Orthorhombic HfW2TiO8 from first principles

The starting structure is that of TiO2 (P4_2/mnm), with 1/2 of the Ti replaced by W and 1/4 of the Ti replaced by Hf in one ordered arrangement.

Method
PBEsol: plane-wave DFT (Quantum ESPRESSO), gave the structure
PET-MAD-S 1.6: machine-learned potential, relaxed for itself

Computing times, on virtual CPUs of a shared server
Method | k-points | One run
PBEsol (Quantum ESPRESSO) | 6×6×5 | 1.8 min on 8 CPUs
r2SCAN (VASP) | 6×6×5 | not given
PET-MAD-S 1.6 | n/a | under 1 s on 1 CPU
One run is the wall time to compute the 12-atom cell from scratch, at fixed geometry with those k-points, plus any analysis of its bands, orbitals and charges, which differs between methods.

The density of states is a broadened average over interpolated bands, and can be 20% or more from the value at the Fermi level itself.

Structure
data_HfW2TiO8
_symmetry_space_group_name_H-M 'Cmmm'
_symmetry_Int_Tables_number 65
_cell_length_a 6.682
_cell_length_b 6.879
_cell_length_c 5.882
_cell_angle_alpha 90
_cell_angle_beta 90
_cell_angle_gamma 90
loop_
_atom_site_label
_atom_site_fract_x
_atom_site_fract_y
_atom_site_fract_z
O1 0.2956 0 0.2602
O2 0 0.1889 0
O3 0 0.219 0.5
Ti1 0 0.5 0.5
Hf1 0 0.5 0
W1 0 0 0.2781

Properties
Property | Method and value
Formation energy (eV/atom) | PBEsol gives −2.608
Volume per atom (Å³) | PBEsol gives 11.27, PET-MAD-S 1.6 gives 11.33
Bulk modulus (GPa) | PET-MAD-S 1.6 gives 246
Density of states within 0.4 eV of E_F (states/eV per atom) | PBEsol gives 0.41
Shear modulus (GPa) | PET-MAD-S 1.6 gives 100
Debye temperature from elasticity (K) | PET-MAD-S 1.6 gives 501
Highest phonon at Γ (cm⁻¹) | PET-MAD-S 1.6 gives 785

It has no band gap in PBEsol, and the states at the Fermi level are mainly W d and Ti d.

Stability
At 0 K, PBEsol in the program VASP finds it unstable, with imaginary vibration at the zone centre (down to 200i cm⁻¹).